Relaxed structures: TaRuCoGa

Biaxial strain was applied to TaRuCoGa in the (111) plane. Positive strain is tensile. The atoms and the rest of the lattice relaxed, so that the only stress is the imposed one.

TaRuCoGa (F-43m), spin-polarized, relaxed in PBEsol (VASP):
{"group": "F-43m", "cell": {"a": 6.025}, "sites": [["Co", "4d", 0.25, 0.25, 0.75], ["Ga", "4b", 0, 0, 0.5], ["Ru", "4c", 0.25, 0.25, 0.25], ["Ta", "4a", 0, 0, 0]]}

TaRuCoGa (F-43m), spin-polarized, relaxed in LDA (our DFT code):
{"group": "F-43m", "cell": {"a": 5.972}, "sites": [["Co", "4c", 0.25, 0.25, 0.25], ["Ga", "4b", 0, 0, 0.5], ["Ru", "4d", 0.25, 0.25, 0.75], ["Ta", "4a", 0, 0, 0]]}

TaRuCoGa (F-43m), spin-polarized, relaxed in OFR2 (VASP):
{"group": "F-43m", "cell": {"a": 6.03}, "sites": [["Co", "4c", 0.25, 0.25, 0.25], ["Ga", "4b", 0, 0, 0.5], ["Ru", "4d", 0.25, 0.25, 0.75], ["Ta", "4a", 0, 0, 0]]}

TaRuCoGa (F-43m), -2% biaxial strain in the (111) plane, spin-polarized, relaxed in PBEsol (VASP):
{"group": "R3m", "cell": {"a": 4.175, "c": 10.63}, "sites": [["Co", "3a", 0, 0, 0.7514], ["Ga", "3a", 0, 0, 0.4981], ["Ru", "3a", 0, 0, 0.2494], ["Ta", "3a", 0, 0, 0.0011]]}

TaRuCoGa (F-43m), -2% biaxial strain in the (111) plane, spin-polarized, relaxed in LDA (our DFT code):
{"group": "R3m", "cell": {"a": 4.138, "c": 10.549}, "sites": [["Co", "3a", 0, 0, 0.7514], ["Ga", "3a", 0, 0, 0.4979], ["Ru", "3a", 0, 0, 0.2494], ["Ta", "3a", 0, 0, 0.0013]]}

TaRuCoGa (F-43m), -2% biaxial strain in the (111) plane, spin-polarized, relaxed in OFR2 (VASP):
{"group": "R3m", "cell": {"a": 4.178, "c": 10.631}, "sites": [["Co", "3a", 0, 0, 0.7515], ["Ga", "3a", 0, 0, 0.498], ["Ru", "3a", 0, 0, 0.2494], ["Ta", "3a", 0, 0, 0.001]]}

TaRuCoGa (F-43m), -2% biaxial strain in the (111) plane, spin-polarized, relaxed in r2SCAN (our DFT code):
{"group": "R3m", "cell": {"a": 4.2, "c": 10.671}, "sites": [["Co", "3a", 0, 0, 0.7514], ["Ga", "3a", 0, 0, 0.4983], ["Ru", "3a", 0, 0, 0.2495], ["Ta", "3a", 0, 0, 0.0008]]}

TaRuCoGa (F-43m), -1% biaxial strain in the (111) plane, spin-polarized, relaxed in PBEsol (VASP):
{"group": "R3m", "cell": {"a": 4.218, "c": 10.527}, "sites": [["Co", "3a", 0, 0, 0.2494], ["Ga", "3a", 0, 0, 0.5009], ["Ru", "3a", 0, 0, 0.7503], ["Ta", "3a", 0, 0, 0.9995]]}

TaRuCoGa (F-43m), -1% biaxial strain in the (111) plane, spin-polarized, relaxed in LDA (our DFT code):
{"group": "R3m", "cell": {"a": 4.181, "c": 10.441}, "sites": [["Co", "3a", 0, 0, 0.7506], ["Ga", "3a", 0, 0, 0.499], ["Ru", "3a", 0, 0, 0.2498], ["Ta", "3a", 0, 0, 0.0006]]}

TaRuCoGa (F-43m), -1% biaxial strain in the (111) plane, spin-polarized, relaxed in OFR2 (VASP):
{"group": "R3m", "cell": {"a": 4.221, "c": 10.531}, "sites": [["Co", "3a", 0, 0, 0.7507], ["Ga", "3a", 0, 0, 0.4991], ["Ru", "3a", 0, 0, 0.2497], ["Ta", "3a", 0, 0, 0.0005]]}

TaRuCoGa (F-43m), -1% biaxial strain in the (111) plane, spin-polarized, relaxed in r2SCAN (our DFT code):
{"group": "R3m", "cell": {"a": 4.243, "c": 10.58}, "sites": [["Co", "3a", 0, 0, 0.7506], ["Ga", "3a", 0, 0, 0.4992], ["Ru", "3a", 0, 0, 0.2498], ["Ta", "3a", 0, 0, 0.0004]]}

TaRuCoGa (F-43m), +1% biaxial strain in the (111) plane, spin-polarized, relaxed in PBEsol (VASP):
{"group": "R3m", "cell": {"a": 4.303, "c": 10.352}, "sites": [["Co", "3a", 0, 0, 0.7495], ["Ga", "3a", 0, 0, 0.5008], ["Ru", "3a", 0, 0, 0.2502], ["Ta", "3a", 0, 0, 0.9995]]}

TaRuCoGa (F-43m), +1% biaxial strain in the (111) plane, spin-polarized, relaxed in LDA (our DFT code):
{"group": "R3m", "cell": {"a": 4.265, "c": 10.256}, "sites": [["Co", "3a", 0, 0, 0.2505], ["Ga", "3a", 0, 0, 0.4991], ["Ru", "3a", 0, 0, 0.7498], ["Ta", "3a", 0, 0, 0.0006]]}

TaRuCoGa (F-43m), +1% biaxial strain in the (111) plane, spin-polarized, relaxed in OFR2 (VASP):
{"group": "R3m", "cell": {"a": 4.306, "c": 10.363}, "sites": [["Co", "3a", 0, 0, 0.2506], ["Ga", "3a", 0, 0, 0.4992], ["Ru", "3a", 0, 0, 0.7497], ["Ta", "3a", 0, 0, 0.0004]]}

TaRuCoGa (F-43m), +1% biaxial strain in the (111) plane, spin-polarized, relaxed in r2SCAN (our DFT code):
{"group": "R3m", "cell": {"a": 4.329, "c": 10.424}, "sites": [["Co", "3a", 0, 0, 0.7494], ["Ga", "3a", 0, 0, 0.5007], ["Ru", "3a", 0, 0, 0.2502], ["Ta", "3a", 0, 0, 0.9997]]}

TaRuCoGa (F-43m), +2% biaxial strain in the (111) plane, spin-polarized, relaxed in PBEsol (VASP):
{"group": "R3m", "cell": {"a": 4.346, "c": 10.276}, "sites": [["Co", "3a", 0, 0, 0.749], ["Ga", "3a", 0, 0, 0.5015], ["Ru", "3a", 0, 0, 0.2504], ["Ta", "3a", 0, 0, 0.999]]}

TaRuCoGa (F-43m), +2% biaxial strain in the (111) plane, spin-polarized, relaxed in LDA (our DFT code):
{"group": "R3m", "cell": {"a": 4.307, "c": 10.175}, "sites": [["Co", "3a", 0, 0, 0.7491], ["Ga", "3a", 0, 0, 0.5017], ["Ru", "3a", 0, 0, 0.2504], ["Ta", "3a", 0, 0, 0.9989]]}

TaRuCoGa (F-43m), +2% biaxial strain in the (111) plane, spin-polarized, relaxed in OFR2 (VASP):
{"group": "R3m", "cell": {"a": 4.349, "c": 10.287}, "sites": [["Co", "3a", 0, 0, 0.2511], ["Ga", "3a", 0, 0, 0.4985], ["Ru", "3a", 0, 0, 0.7495], ["Ta", "3a", 0, 0, 0.0008]]}

TaRuCoGa (F-43m), +2% biaxial strain in the (111) plane, spin-polarized, relaxed in r2SCAN (our DFT code):
{"group": "R3m", "cell": {"a": 4.371, "c": 10.355}, "sites": [["Co", "3a", 0, 0, 0.2512], ["Ga", "3a", 0, 0, 0.4987], ["Ru", "3a", 0, 0, 0.7496], ["Ta", "3a", 0, 0, 0.0005]]}

TaRuCoGa (F-43m), +2% biaxial strain in the (111) plane, other dimensions held, spin-polarized, relaxed in PBEsol (VASP):
{"group": "R3m", "cell": {"a": 4.346, "c": 10.436}, "sites": [["Co", "3a", 0, 0, 0.7494], ["Ga", "3a", 0, 0, 0.5009], ["Ru", "3a", 0, 0, 0.2502], ["Ta", "3a", 0, 0, 0.9995]]}

TaRuCoGa (F-43m), +2% biaxial strain in the (111) plane, other dimensions held, spin-polarized, relaxed in LDA (our DFT code):
{"group": "R3m", "cell": {"a": 4.307, "c": 10.344}, "sites": [["Co", "3a", 0, 0, 0.7494], ["Ga", "3a", 0, 0, 0.5009], ["Ru", "3a", 0, 0, 0.2502], ["Ta", "3a", 0, 0, 0.9994]]}

TaRuCoGa (F-43m), +2% biaxial strain in the (111) plane, other dimensions held, spin-polarized, relaxed in OFR2 (VASP):
{"group": "R3m", "cell": {"a": 4.349, "c": 10.444}, "sites": [["Co", "3a", 0, 0, 0.2507], ["Ga", "3a", 0, 0, 0.4991], ["Ru", "3a", 0, 0, 0.7497], ["Ta", "3a", 0, 0, 0.0005]]}

TaRuCoGa (F-43m), +2% biaxial strain in the (111) plane, other dimensions held, spin-polarized, relaxed in r2SCAN (our DFT code):
{"group": "R3m", "cell": {"a": 4.371, "c": 10.498}, "sites": [["Co", "3a", 0, 0, 0.2507], ["Ga", "3a", 0, 0, 0.4992], ["Ru", "3a", 0, 0, 0.7498], ["Ta", "3a", 0, 0, 0.0003]]}
